Relaxed structures: Nb2Mn3Co

In Nb2Mn3Co, every Nb atom was replaced by V, Ta or W. Each began in the structure of Nb2Mn3Co, and the atoms and the lattice relaxed within its symmetry.

V2Mn3Co (R-3m), relaxed in PBEsol (VASP):
{"group": "R-3m", "cell": {"a": 4.502, "c": 11.578}, "sites": [["Co", "3a", 0, 0, 0], ["Mn", "9d", 0, 0.5, 0.5], ["V", "6c", 0, 0, 0.3776]]}

Ta2Mn3Co (R-3m), relaxed in PBEsol (VASP):
{"group": "R-3m", "cell": {"a": 4.663, "c": 11.979}, "sites": [["Co", "3a", 0, 0, 0], ["Mn", "9d", 0, 0.5, 0.5], ["Ta", "6c", 0, 0, 0.3777]]}

W2Mn3Co (R-3m), relaxed in PBEsol (VASP):
{"group": "R-3m", "cell": {"a": 4.604, "c": 11.675}, "sites": [["Co", "3a", 0, 0, 0], ["Mn", "9d", 0, 0.5, 0.5], ["W", "6c", 0, 0, 0.3754]]}

W2Mn3Co (R-3m), held on the lattice of Nb2Mn3Co, relaxed in r2SCAN (VASP):
{"group": "R-3m", "cell": {"a": 4.672, "c": 12.153}, "sites": [["Co", "3a", 0, 0, 0], ["Mn", "9d", 0, 0.5, 0.5], ["W", "6c", 0, 0, 0.3772]]}

W2Mn3Co (R-3m), held on the lattice of Nb2Mn3Co, relaxed in PBEsol (VASP):
{"group": "R-3m", "cell": {"a": 4.659, "c": 12.011}, "sites": [["Co", "3a", 0, 0, 0], ["Mn", "9d", 0, 0.5, 0.5], ["W", "6c", 0, 0, 0.3761]]}
